Computed properties of HfNb3 (P-6m2)

HfNb3 was built from HfZr3 (P-6m2; itself made from Zr by substitution) by replacing Zr by Nb.

The geometry is from PBEsol (Quantum ESPRESSO, 50 Ry cutoff) under symmetry constraints. Values from the machine-learned potential PET-OMAD-S, r2SCAN (VASP) and RPBE (VASP) follow a separate relaxation.

Computing times, on virtual CPUs of a shared server
Method | k-points | One run
PBEsol (Quantum ESPRESSO) | 13×13×4 | 85 s on 4 CPUs
RPBE (VASP) | 13×13×4 | not given
r2SCAN (VASP) | 13×13×4 | not given
PET-OMAD-S | n/a | under 1 s on 1 CPU
One run is the wall time to compute the 4-atom cell from scratch, at fixed geometry with those k-points, plus any analysis of its bands, orbitals and charges, which differs between methods.

A machine-learned potential finds that this structure, once disturbed, distorts and gains at least 214 meV per atom. The density of states is a broadened average over interpolated bands, and can be 20% or more from the value at the Fermi level itself. The Fermi velocity is from interpolated bands, which at times puts it 10 to 20% too low.

data_HfNb3
_symmetry_space_group_name_H-M 'P-6m2'
_symmetry_Int_Tables_number 187
_cell_length_a 2.904
_cell_length_b 2.904
_cell_length_c 10.263
_cell_angle_alpha 90
_cell_angle_beta 90
_cell_angle_gamma 120
loop_
_atom_site_label
_atom_site_fract_x
_atom_site_fract_y
_atom_site_fract_z
Nb1 0.3333 0.6667 0.253
Nb2 0.6667 0.3333 0.5
Hf1 0.6667 0.3333 0

Property | PBEsol | PET-OMAD-S | r2SCAN | RPBE
Formation energy (eV/atom) | 0.296 | 0.291 | 0.300 | 0.281
Volume per atom (Å³) | 18.74 | 18.81 | 19.30 | 19.81
Density of states at E_F (states/eV per atom) | 1.35 | n/a | 1.29 | 1.43
Highest phonon at Γ (cm⁻¹) | n/a | 216 | n/a | n/a
Mean Fermi velocity (10⁵ m/s) | 3.8 | n/a | 3.8 | 3.5

It has no band gap in PBEsol, and the states at the Fermi level are mainly Nb d.

At 0 K, local-orbital LDA in the program SIESTA finds it unstable, with imaginary vibration at the zone centre (down to 94i cm⁻¹). In PBEsol it is unstable against its elements.